SrZrAu2 (P4/mmm)

SrZrAu2 was built from SrZrPt2 (P4/mmm) by replacing Pt by Au.

Method
We optimised the atoms and lattice with plane-wave r2SCAN in our DFT code, keeping the symmetry. For comparison we relaxed it with the hybrid HSE06 (our DFT code).

Computing times, on virtual CPUs of a shared Intel Xeon server
Method | k-points | One run
r2SCAN (our DFT code) | 11×11×5 | 51 s on 1 CPU
r2SCAN (VASP) | 11×11×5 | not given
r2SCAN+SOC (our DFT code) | 11×11×5 | 2.1 min on 1 CPU
HSE06 (our DFT code) | 9×9×4 | 63 s on 4 CPUs
One run is the wall time to compute the 4-atom cell from scratch, at fixed geometry with those k-points, plus any analysis of its bands, orbitals and charges, which differs between methods.

A machine-learned potential finds that this structure, once disturbed, distorts and gains at least 5 meV per atom. The plasma energy is the unscreened one, from the bands' slopes on the Fermi surface, which was sampled on a fine grid of its own, and not on the k-mesh. It is not the plasmon's energy, which is shifted by transitions between bands. Among metals that have been measured, Drude fits to optical data mostly come within 10% of such values for simple and noble metals. They are up to about 40% lower for transition metals and their compounds, and lower still for strongly correlated ones. The mean over directions is a root mean square, and can be far from the value in any one direction: here the values in the basal plane and along c differ by a factor of up to 2.2. Spin-orbit coupling can matter with Au: in tests on metals with 5d elements, it lowered the plasma energy by 5% typically and 17% at most. The product ρλ of resistivity and mean free path follows from the Fermi surface alone, which was sampled on a fine grid of its own, and not on the k-mesh. It assumes one mean free path λ for all electrons, and gives neither ρ nor λ by itself. The smaller it is, the less resistivity a thin film's or wire's surfaces add. As a guide to real films it is rough: among metals that have been measured, fits to resistivity against thickness match it for some, and are larger for most, at times tenfold. The mean over directions is a harmonic one, and can be far from the value in any one direction: here the values in the basal plane and along c differ by a factor of up to 4.5. Spin-orbit coupling can matter with Au: in tests on W and Pt, it raised ρλ by 10 to 25%. HSE06 tends to make a metal's bands too wide and its moments too large, so a GGA is often nearer to measurement.

Structure
The crystal is tetragonal (P4/mmm). Its primitive cell in POSCAR format:
SrZrAu2
1.0
3.544 0 0
0 3.544 0
0 0 7.4851
Sr Zr Au
1 1 2
Direct
0 0 0
0 0 0.5
0.5 0.5 0.303
0.5 0.5 0.697

Stability
At 0 K, PBEsol in our DFT code finds no imaginary vibration at the zone centre, though the machine-learned potential PET-OMat-S finds it unstable, with imaginary vibration in a supercell of 16 atoms (down to 29i cm⁻¹).

Properties
Property | r2SCAN | HSE06
Formation energy (eV/atom) | −0.600 | −0.527
Volume per atom (Å³) | 23.50 | 23.67
Drude plasma energy (mean over directions), in eV | 4.18 | n/a
Resistivity times mean free path, ρλ (mean over directions), in 10⁻¹⁶ Ω m² | 14.1 | n/a

It has no band gap in r2SCAN. It has none in HSE06 either. VdW-DF2 in the program VASP disagrees on the volume per atom, giving 25.58 Å³.